Tetragonal YAuOSe from first principles

YAuOSe was derived from YCuOSe (P4/nmm) by replacing Cu by Au.

Method
VASP relaxed the cell in HSE06, with PBE PAW potentials (O, Se, Y_sv, Au), a 520 eV cutoff, Gaussian smearing of 0.02 eV, 25% exact exchange screened at 0.2 1/Å, and energies, forces and stresses corrected to twice the k-points along each axis by r2SCAN's change. A copy was also relaxed with r2SCAN (VASP) and the machine-learned potential MACE-MPA-0.

Computing times, on virtual CPUs of a shared Intel Xeon server
Method | k-points | One run
HSE06 (VASP) | 4×4×2 | 5.5 min on 16 CPUs
r2SCAN (VASP) | 6×6×3 | 4.3 min on 1 CPU
MS2 (VASP) | 6×6×3 | 7.3 min on 1 CPU
MS-PBEl (VASP) | 6×6×3 | 3.4 min on 2 CPUs
revPBE0 (VASP) | 3×3×2 | 5.3 min on 2 CPUs
MACE-MPA-0 | n/a | under 1 s on 1 CPU
One run is the wall time to compute the 8-atom cell from scratch, at fixed geometry with those k-points, plus any analysis of its bands, orbitals and charges, which differs between methods. Semilocal runs correct the energies, forces and stresses of HSE06 (VASP) for a coarse k-mesh, and a single run's time leaves them out.

A machine-learned potential finds that this structure, once disturbed, distorts and gains at least 92 meV per atom. The HSE06 k-mesh is coarse, which can put its gap about 0.05 eV off.

Structure
The crystal is tetragonal (P4/nmm). Its primitive cell in extended XYZ format, in Å:
8
Lattice="3.926 0 0 0 3.926 0 0 0 9.4463" pbc="T T T"
O 0 0 4.723
O 1.963 1.963 4.723
Au 0 0 0
Au 1.963 1.963 0
Se 1.963 0 7.427
Se 0 1.963 2.019
Y 1.963 0 3.634
Y 0 1.963 5.813

Stability
At 0 K, PBEsol in the program VASP finds it unstable, with imaginary vibration at the zone centre (down to 74i cm⁻¹).

Properties
Property | Method and value
Band gap (eV) | HSE06 gives 1.30, r2SCAN gives 0.77
Formation energy (eV/atom) | HSE06 gives −1.979, r2SCAN gives −2.039, MACE-MPA-0 gives −1.839
Volume per atom (Å³) | HSE06 gives 18.20, r2SCAN gives 18.32, MACE-MPA-0 gives 19.05
Harmonic-mean electron mass (m_e) | r2SCAN gives 0.209

In HSE06 the gap is direct; the valence edge is mainly Se p and Au d. revPBE0 typically makes a semiconductor's gap 0.6 eV too wide. The hybrid revPBE0 in the program VASP disagrees on the band gap, giving 2.09 eV. LDA in the program Quantum ESPRESSO disagrees on the band gap, giving 0.27 eV.